Relaxed structures: IrPt7Si8

Biaxial strain was applied to IrPt7Si8 in the (100) plane. Positive strain is tensile. Indices refer to the conventional cell of the ordered crystal (Pm). The atoms and the rest of the lattice relaxed, so that the only stress is the imposed one.

IrPt7Si8 (Pm), -3% biaxial strain in the (100) plane, relaxed in r2SCAN (VASP):
{"group": "Pm", "cell": {"a": 5.732, "b": 6.981, "c": 5.792, "beta": 90.2}, "sites": [["Ir", "1a", 0.0011, 0, 0.194], ["Pt", "1a", 0.5012, 0, 0.3075], ["Pt", "1b", 0.0043, 0.5, 0.1917], ["Pt", "1b", 0.5035, 0.5, 0.3072], ["Pt", "2c", 0.4957, 0.2482, 0.6952], ["Pt", "2c", 0.9974, 0.2507, 0.8055], ["Si", "1a", 0.316, 0, 0.9229], ["Si", "1a", 0.8279, 0, 0.5756], ["Si", "1b", 0.3251, 0.5, 0.9199], ["Si", "1b", 0.8231, 0.5, 0.5785], ["Si", "2c", 0.1734, 0.2474, 0.4187], ["Si", "2c", 0.6824, 0.2472, 0.082]]}

IrPt7Si8 (Pm), -3% biaxial strain in the (100) plane, relaxed in PBE (VASP):
{"group": "Pm", "cell": {"a": 5.774, "b": 7.022, "c": 5.823, "beta": 90.2}, "sites": [["Ir", "1a", 0.0003, 0, 0.1935], ["Pt", "1a", 0.4999, 0, 0.308], ["Pt", "1b", 0.0032, 0.5, 0.1917], ["Pt", "1b", 0.5022, 0.5, 0.3074], ["Pt", "2c", 0.4967, 0.2481, 0.6952], ["Pt", "2c", 0.9985, 0.2508, 0.8054], ["Si", "1a", 0.3154, 0, 0.9224], ["Si", "1a", 0.8272, 0, 0.576], ["Si", "1b", 0.3244, 0.5, 0.9191], ["Si", "1b", 0.822, 0.5, 0.5792], ["Si", "2c", 0.1741, 0.2473, 0.4179], ["Si", "2c", 0.6833, 0.2471, 0.0828]]}

IrPt7Si8 (Pm), -1.5% biaxial strain in the (100) plane, relaxed in r2SCAN (VASP):
{"group": "Pm", "cell": {"a": 5.645, "b": 7.089, "c": 5.882, "beta": 90.2}, "sites": [["Ir", "1a", 0.0018, 0, 0.1953], ["Pt", "1a", 0.5018, 0, 0.3065], ["Pt", "1b", 0.0052, 0.5, 0.1921], ["Pt", "1b", 0.5045, 0.5, 0.3066], ["Pt", "2c", 0.495, 0.2484, 0.6946], ["Pt", "2c", 0.9965, 0.2503, 0.8059], ["Si", "1a", 0.3158, 0, 0.9217], ["Si", "1a", 0.8276, 0, 0.5765], ["Si", "1b", 0.3249, 0.5, 0.9188], ["Si", "1b", 0.8232, 0.5, 0.58], ["Si", "2c", 0.1735, 0.2474, 0.4176], ["Si", "2c", 0.6827, 0.2471, 0.0831]]}

IrPt7Si8 (Pm), -1.5% biaxial strain in the (100) plane, relaxed in PBE (VASP):
{"group": "Pm", "cell": {"a": 5.683, "b": 7.13, "c": 5.913, "beta": 90.2}, "sites": [["Ir", "1a", 0.0011, 0, 0.1947], ["Pt", "1a", 0.5008, 0, 0.3071], ["Pt", "1b", 0.0043, 0.5, 0.1918], ["Pt", "1b", 0.5035, 0.5, 0.3068], ["Pt", "2c", 0.4958, 0.2482, 0.6945], ["Pt", "2c", 0.9973, 0.2503, 0.806], ["Si", "1a", 0.3154, 0, 0.9212], ["Si", "1a", 0.8272, 0, 0.577], ["Si", "1b", 0.3245, 0.5, 0.918], ["Si", "1b", 0.8224, 0.5, 0.5808], ["Si", "2c", 0.174, 0.2473, 0.4167], ["Si", "2c", 0.6833, 0.247, 0.084]]}

IrPt7Si8 (Pm), +1.5% biaxial strain in the (100) plane, relaxed in r2SCAN (VASP):
{"group": "Pm", "cell": {"a": 5.5, "b": 7.305, "c": 6.061, "beta": 90.22}, "sites": [["Ir", "1a", 0.0036, 0, 0.1981], ["Pt", "1a", 0.5037, 0, 0.3038], ["Pt", "1b", 0.0081, 0.5, 0.1939], ["Pt", "1b", 0.5076, 0.5, 0.3045], ["Pt", "2c", 0.4927, 0.2486, 0.6949], ["Pt", "2c", 0.9939, 0.2496, 0.8056], ["Si", "1a", 0.3138, 0, 0.9196], ["Si", "1a", 0.826, 0, 0.578], ["Si", "1b", 0.3233, 0.5, 0.9165], ["Si", "1b", 0.8214, 0.5, 0.5832], ["Si", "2c", 0.175, 0.247, 0.4152], ["Si", "2c", 0.6846, 0.247, 0.0854]]}

IrPt7Si8 (Pm), +1.5% biaxial strain in the (100) plane, relaxed in PBE (VASP):
{"group": "Pm", "cell": {"a": 5.535, "b": 7.347, "c": 6.093, "beta": 90.22}, "sites": [["Ir", "1a", 0.0032, 0, 0.1975], ["Pt", "1a", 0.503, 0, 0.3045], ["Pt", "1b", 0.0076, 0.5, 0.1934], ["Pt", "1b", 0.507, 0.5, 0.3049], ["Pt", "2c", 0.4931, 0.2483, 0.6945], ["Pt", "2c", 0.9943, 0.2496, 0.806], ["Si", "1a", 0.3136, 0, 0.919], ["Si", "1a", 0.8258, 0, 0.5788], ["Si", "1b", 0.3233, 0.5, 0.9154], ["Si", "1b", 0.8209, 0.5, 0.5842], ["Si", "2c", 0.1754, 0.247, 0.4142], ["Si", "2c", 0.685, 0.2469, 0.0865]]}

IrPt7Si8 (Pm), +3% biaxial strain in the (100) plane, relaxed in r2SCAN (VASP):
{"group": "Pm", "cell": {"a": 5.437, "b": 7.413, "c": 6.151, "beta": 90.23}, "sites": [["Ir", "1a", 0.005, 0, 0.2001], ["Pt", "1a", 0.5053, 0, 0.3012], ["Pt", "1b", 0.0096, 0.5, 0.1948], ["Pt", "1b", 0.5093, 0.5, 0.3039], ["Pt", "2c", 0.4911, 0.2485, 0.6956], ["Pt", "2c", 0.9922, 0.2492, 0.8051], ["Si", "1a", 0.3116, 0, 0.9181], ["Si", "1a", 0.8242, 0, 0.579], ["Si", "1b", 0.3214, 0.5, 0.9153], ["Si", "1b", 0.8195, 0.5, 0.5851], ["Si", "2c", 0.1769, 0.2469, 0.4137], ["Si", "2c", 0.6867, 0.2475, 0.087]]}

IrPt7Si8 (Pm), +3% biaxial strain in the (100) plane, relaxed in PBE (VASP):
{"group": "Pm", "cell": {"a": 5.469, "b": 7.456, "c": 6.183, "beta": 90.22}, "sites": [["Ir", "1a", 0.0048, 0, 0.1995], ["Pt", "1a", 0.5048, 0, 0.3022], ["Pt", "1b", 0.0093, 0.5, 0.1942], ["Pt", "1b", 0.5089, 0.5, 0.3043], ["Pt", "2c", 0.4913, 0.2482, 0.6948], ["Pt", "2c", 0.9925, 0.2491, 0.8056], ["Si", "1a", 0.3116, 0, 0.9174], ["Si", "1a", 0.8242, 0, 0.5799], ["Si", "1b", 0.3216, 0.5, 0.914], ["Si", "1b", 0.8191, 0.5, 0.5862], ["Si", "2c", 0.1771, 0.247, 0.4125], ["Si", "2c", 0.687, 0.2473, 0.0882]]}

IrPt7Si8 (Pm), +3% biaxial strain in the (100) plane, other dimensions held, relaxed in r2SCAN (VASP):
{"group": "Pm", "cell": {"a": 5.567, "b": 7.413, "c": 6.151, "beta": 90.22}, "sites": [["Ir", "1a", 0.0079, 0, 0.2], ["Pt", "1a", 0.5084, 0, 0.3018], ["Pt", "1b", 0.0142, 0.5, 0.1963], ["Pt", "1b", 0.5138, 0.5, 0.3021], ["Pt", "2c", 0.487, 0.2486, 0.6968], ["Pt", "2c", 0.9885, 0.2491, 0.8038], ["Si", "1a", 0.3108, 0, 0.9194], ["Si", "1a", 0.8242, 0, 0.5776], ["Si", "1b", 0.3209, 0.5, 0.916], ["Si", "1b", 0.8186, 0.5, 0.5842], ["Si", "2c", 0.1775, 0.2463, 0.4146], ["Si", "2c", 0.6877, 0.247, 0.0862]]}

IrPt7Si8 (Pm), +3% biaxial strain in the (100) plane, other dimensions held, relaxed in PBE (VASP):
{"group": "Pm", "cell": {"a": 5.603, "b": 7.456, "c": 6.183, "beta": 90.22}, "sites": [["Ir", "1a", 0.0075, 0, 0.1993], ["Pt", "1a", 0.5077, 0, 0.3027], ["Pt", "1b", 0.0137, 0.5, 0.1958], ["Pt", "1b", 0.5132, 0.5, 0.3025], ["Pt", "2c", 0.4873, 0.2483, 0.6962], ["Pt", "2c", 0.9889, 0.2491, 0.8042], ["Si", "1a", 0.3105, 0, 0.9187], ["Si", "1a", 0.8239, 0, 0.5785], ["Si", "1b", 0.3208, 0.5, 0.9149], ["Si", "1b", 0.818, 0.5, 0.5852], ["Si", "2c", 0.1779, 0.2463, 0.4134], ["Si", "2c", 0.6883, 0.2468, 0.0874]]}
